Relaxed structures: Cd2SeTe

Biaxial strain was applied to Cd2SeTe in the (001) plane. Positive strain is tensile. The atoms and the rest of the lattice relaxed, so that the only stress is the imposed one.

Cd2SeTe (P-4m2), -0.8% biaxial strain in the (001) plane, relaxed in PBEsol (VASP):
{"group": "P-4m2", "cell": {"a": 4.423, "c": 6.339}, "sites": [["Cd", "2g", 0, 0.5, 0.2671], ["Se", "1c", 0.5, 0.5, 0.5], ["Te", "1a", 0, 0, 0]]}

Cd2SeTe (P-4m2), -1.6% biaxial strain in the (001) plane, relaxed in PBEsol (VASP):
{"group": "P-4m2", "cell": {"a": 4.387, "c": 6.408}, "sites": [["Cd", "2g", 0, 0.5, 0.2669], ["Se", "1c", 0.5, 0.5, 0.5], ["Te", "1a", 0, 0, 0]]}

Cd2SeTe (P-4m2), -2.4% biaxial strain in the (001) plane, relaxed in PBEsol (VASP):
{"group": "P-4m2", "cell": {"a": 4.351, "c": 6.477}, "sites": [["Cd", "2g", 0, 0.5, 0.2668], ["Se", "1c", 0.5, 0.5, 0.5], ["Te", "1a", 0, 0, 0]]}

Cd2SeTe (P-4m2), -2.4% biaxial strain in the (001) plane, other dimensions held, relaxed in PBEsol (VASP):
{"group": "P-4m2", "cell": {"a": 4.351, "c": 6.268}, "sites": [["Cd", "2g", 0, 0.5, 0.2675], ["Se", "1c", 0.5, 0.5, 0.5], ["Te", "1a", 0, 0, 0]]}
